Relaxed structures: MoGe2

The amount of Pb in MoGe2 was varied, by putting it in place of one Mo atom in cells of 48, 27 and 15 atoms. In each cell the atoms and the lattice relaxed.

MoGe2 (I4/mmm), relaxed in optB88-vdW (VASP):
{"group": "I4/mmm", "cell": {"a": 3.345, "c": 8.305}, "sites": [["Ge", "4e", 0, 0, 0.3389], ["Mo", "2a", 0, 0, 0]]}

Pb substituting for Mo in MoGe2 (I4/mmm), 6.25% Pb, relaxed in r2SCAN (our DFT code):
{"group": "I4/mmm", "cell": {"a": 9.486, "c": 16.551}, "sites": [["Ge", "4e", 0, 0, 0.1786], ["Ge", "4e", 0, 0, 0.3328], ["Ge", "8g", 0, 0.5, 0.1707], ["Ge", "16m", 0.2499, 0.2499, 0.1693], ["Ge", "16n", 0, 0.2499, 0.4187], ["Ge", "16n", 0, 0.2669, 0.0841], ["Mo", "2b", 0, 0, 0.5], ["Mo", "4c", 0, 0.5, 0], ["Mo", "8h", 0.2479, 0.2479, 0.5], ["Mo", "16n", 0, 0.2509, 0.2499], ["Pb", "2a", 0, 0, 0]]}

Pb substituting for Mo in MoGe2 (I4/mmm), 6.25% Pb, relaxed in PBEsol (our DFT code):
{"group": "I4/mmm", "cell": {"a": 9.42, "c": 16.529}, "sites": [["Ge", "4e", 0, 0, 0.1776], ["Ge", "4e", 0, 0, 0.3327], ["Ge", "8g", 0, 0.5, 0.1706], ["Ge", "16m", 0.25, 0.25, 0.3308], ["Ge", "16n", 0, 0.2501, 0.4186], ["Ge", "16n", 0, 0.266, 0.0842], ["Mo", "2b", 0, 0, 0.5], ["Mo", "4c", 0, 0.5, 0], ["Mo", "8h", 0.2481, 0.2481, 0.5], ["Mo", "16n", 0, 0.2509, 0.2499], ["Pb", "2a", 0, 0, 0]]}

Pb substituting for Mo in MoGe2 (I4/mmm), 6.25% Pb, relaxed in r2SCAN+SOC (our DFT code):
{"group": "I4/mmm", "cell": {"a": 9.486, "c": 16.548}, "sites": [["Ge", "4e", 0, 0, 0.1786], ["Ge", "4e", 0, 0, 0.3329], ["Ge", "8g", 0, 0.5, 0.1707], ["Ge", "16m", 0.2499, 0.2499, 0.1693], ["Ge", "16n", 0, 0.2499, 0.4187], ["Ge", "16n", 0, 0.2667, 0.084], ["Mo", "2b", 0, 0, 0.5], ["Mo", "4c", 0, 0.5, 0], ["Mo", "8h", 0.2478, 0.2478, 0.5], ["Mo", "16n", 0, 0.2509, 0.2499], ["Pb", "2a", 0, 0, 0]]}

Pb substituting for Mo in MoGe2 (I4/mmm), 6.25% Pb, relaxed in HSE06 (our DFT code):
{"group": "I4/mmm", "cell": {"a": 9.438, "c": 16.491}, "sites": [["Ge", "4e", 0, 0, 0.178], ["Ge", "4e", 0, 0, 0.3325], ["Ge", "8g", 0, 0.5, 0.1709], ["Ge", "16m", 0.2498, 0.2498, 0.1694], ["Ge", "16n", 0, 0.25, 0.4187], ["Ge", "16n", 0, 0.2666, 0.084], ["Mo", "2b", 0, 0, 0.5], ["Mo", "4c", 0, 0.5, 0], ["Mo", "8h", 0.2483, 0.2483, 0.5], ["Mo", "16n", 0, 0.2509, 0.2499], ["Pb", "2a", 0, 0, 0]]}

Pb substituting for Mo in MoGe2 (I4/mmm), 6.25% Pb, relaxed in LDA (CP2K):
{"group": "I4/mmm", "cell": {"a": 9.363, "c": 16.375}, "sites": [["Ge", "4e", 0, 0, 0.1776], ["Ge", "4e", 0, 0, 0.3327], ["Ge", "8g", 0, 0.5, 0.1704], ["Ge", "16m", 0.25, 0.25, 0.1692], ["Ge", "16n", 0, 0.2501, 0.4185], ["Ge", "16n", 0, 0.2654, 0.0841], ["Mo", "2b", 0, 0, 0.5], ["Mo", "4c", 0, 0.5, 0], ["Mo", "8h", 0.2481, 0.2481, 0.5], ["Mo", "16n", 0, 0.251, 0.2499], ["Pb", "2a", 0, 0, 0]]}

Pb substituting for Mo in MoGe2 (I4/mmm), 11.1% Pb, relaxed in r2SCAN (our DFT code):
{"group": "I4/mmm", "cell": {"a": 10.149, "c": 8.34}, "sites": [["Ge", "4e", 0, 0, 0.3502], ["Ge", "16m", 0.1768, 0.1768, 0.1643], ["Ge", "16n", 0, 0.3331, 0.3377], ["Mo", "8h", 0.1654, 0.1654, 0.5], ["Mo", "8i", 0, 0.338, 0], ["Pb", "2a", 0, 0, 0]]}

Pb substituting for Mo in MoGe2 (I4/mmm), 11.1% Pb, relaxed in PBEsol (our DFT code):
{"group": "I4/mmm", "cell": {"a": 10.074, "c": 8.329}, "sites": [["Ge", "4e", 0, 0, 0.3493], ["Ge", "16m", 0.1761, 0.1761, 0.1649], ["Ge", "16n", 0, 0.3331, 0.3376], ["Mo", "8h", 0.1657, 0.1657, 0.5], ["Mo", "8i", 0, 0.3377, 0], ["Pb", "2a", 0, 0, 0]]}

Pb substituting for Mo in MoGe2 (I4/mmm), 11.1% Pb, relaxed in r2SCAN+SOC (our DFT code):
{"group": "I4/mmm", "cell": {"a": 10.149, "c": 8.337}, "sites": [["Ge", "4e", 0, 0, 0.3501], ["Ge", "16m", 0.1767, 0.1767, 0.1643], ["Ge", "16n", 0, 0.3331, 0.3376], ["Mo", "8h", 0.1654, 0.1654, 0.5], ["Mo", "8i", 0, 0.3381, 0], ["Pb", "2a", 0, 0, 0]]}

Pb substituting for Mo in MoGe2 (I4/mmm), 11.1% Pb, relaxed in HSE06 (our DFT code):
{"group": "I4/mmm", "cell": {"a": 10.092, "c": 8.318}, "sites": [["Ge", "4e", 0, 0, 0.3496], ["Ge", "16m", 0.1764, 0.1764, 0.1644], ["Ge", "16n", 0, 0.3332, 0.338], ["Mo", "8h", 0.1657, 0.1657, 0.5], ["Mo", "8i", 0, 0.3373, 0], ["Pb", "2a", 0, 0, 0]]}

Pb substituting for Mo in MoGe2 (I4/mmm), 11.1% Pb, relaxed in LDA (CP2K):
{"group": "I4/mmm", "cell": {"a": 10.008, "c": 8.247}, "sites": [["Ge", "4e", 0, 0, 0.3493], ["Ge", "16m", 0.1758, 0.1758, 0.1651], ["Ge", "16n", 0, 0.3331, 0.3376], ["Mo", "8h", 0.1658, 0.1658, 0.5], ["Mo", "8i", 0, 0.3374, 0], ["Pb", "2a", 0, 0, 0]]}

Pb substituting for Mo in MoGe2 (I4/mmm), 20% Pb, relaxed in r2SCAN (our DFT code):
{"group": "I4/m", "cell": {"a": 7.748, "c": 8.371}, "sites": [["Ge", "4e", 0, 0, 0.3491], ["Ge", "16i", 0.1163, 0.3253, 0.1688], ["Mo", "8h", 0.0994, 0.2908, 0.5], ["Pb", "2a", 0, 0, 0]]}

Pb substituting for Mo in MoGe2 (I4/mmm), 20% Pb, relaxed in PBEsol (our DFT code):
{"group": "I4/m", "cell": {"a": 7.661, "c": 8.385}, "sites": [["Ge", "4e", 0, 0, 0.3483], ["Ge", "16i", 0.1141, 0.323, 0.1683], ["Mo", "8h", 0.1001, 0.2933, 0.5], ["Pb", "2a", 0, 0, 0]]}

Pb substituting for Mo in MoGe2 (I4/mmm), 20% Pb, relaxed in optB88-vdW (VASP):
{"group": "I4/m", "cell": {"a": 7.807, "c": 8.491}, "sites": [["Ge", "4e", 0, 0, 0.3495], ["Ge", "16i", 0.1156, 0.3247, 0.1679], ["Mo", "8h", 0.0992, 0.2915, 0.5], ["Pb", "2a", 0, 0, 0]]}

Pb substituting for Mo in MoGe2 (I4/mmm), 20% Pb, relaxed in r2SCAN+SOC (our DFT code):
{"group": "I4/m", "cell": {"a": 7.751, "c": 8.364}, "sites": [["Ge", "4e", 0, 0, 0.3489], ["Ge", "16i", 0.1165, 0.3253, 0.1689], ["Mo", "8h", 0.0993, 0.2904, 0.5], ["Pb", "2a", 0, 0, 0]]}

Pb substituting for Mo in MoGe2 (I4/mmm), 20% Pb, relaxed in HSE06 (our DFT code):
{"group": "I4/m", "cell": {"a": 7.692, "c": 8.369}, "sites": [["Ge", "4e", 0, 0, 0.3488], ["Ge", "16i", 0.116, 0.3245, 0.1684], ["Mo", "8h", 0.0999, 0.2929, 0.5], ["Pb", "2a", 0, 0, 0]]}

Pb substituting for Mo in MoGe2 (I4/mmm), 20% Pb, relaxed in LDA (CP2K):
{"group": "I4/m", "cell": {"a": 7.615, "c": 8.288}, "sites": [["Ge", "4e", 0, 0, 0.3481], ["Ge", "16i", 0.1139, 0.3225, 0.1685], ["Mo", "8h", 0.0996, 0.293, 0.5], ["Pb", "2a", 0, 0, 0]]}
